Relaxed structures: Y2O3

Films of Y2O3 with (0001) faces were cut to different thicknesses. Each has the bulk's composition, and bare surfaces. The in-plane lattice was held at the bulk's, and all atoms relaxed.

The (0001) surface of Y2O3 (R-3c), 12.5 Å film, relaxed in PBEsol (VASP):
25
Lattice="5.7527 0 0 -2.8763 4.982 0 0 0 24.6964" pbc="T T F"
Y 0 3.321 6.797
O 1.977 0.089 7.383
O 4.687 1.668 7.383
O 1.965 3.225 7.383
Y 0 0 8.325
Y 2.876 1.661 8.798
O 4.043 0.034 9.861
O 0.884 1.464 9.861
O 3.702 3.484 9.861
Y 0 3.321 10.729
Y 0 0 11.511
O -0.837 1.872 12.348
O 1.674 3.321 12.348
O -0.837 4.771 12.348
Y 2.876 1.661 13.185
Y 0 3.321 13.968
O 3.761 0.197 14.836
O 1.167 1.627 14.836
O 3.702 3.158 14.836
Y 0 0 15.899
Y 2.876 1.661 16.371
O -0.899 1.571 17.313
O 1.965 3.418 17.313
O -1.066 4.975 17.313
Y 0 3.321 17.899

The (0001) surface of Y2O3 (R-3c), 14.9 Å film, relaxed in PBEsol (VASP):
30
Lattice="5.7527 0 0 -2.8763 4.982 0 0 0 27.1865" pbc="T T F"
Y 0 3.321 6.808
O 1.974 0.093 7.381
O 4.685 1.663 7.381
O 1.97 3.225 7.381
Y 0 0 8.323
Y 2.876 1.661 8.796
O 4.038 0.03 9.86
O 0.883 1.469 9.86
O 3.707 3.482 9.86
Y 0 3.321 10.751
Y 0 0 11.499
O -0.817 1.862 12.367
O 1.673 3.344 12.367
O -0.856 4.759 12.367
Y 2.876 1.661 13.184
Y 0 3.321 14.002
O 3.732 0.223 14.82
O 1.204 1.638 14.82
O 3.693 3.12 14.82
Y 0 0 15.688
Y 2.876 1.661 16.435
O -0.831 1.5 17.326
O 1.993 3.512 17.326
O -1.162 4.952 17.326
Y 0 3.321 18.391
Y 0 0 18.864
O 0.906 1.757 19.805
O -1.808 3.319 19.805
O 0.902 4.889 19.805
Y 2.876 1.661 20.379
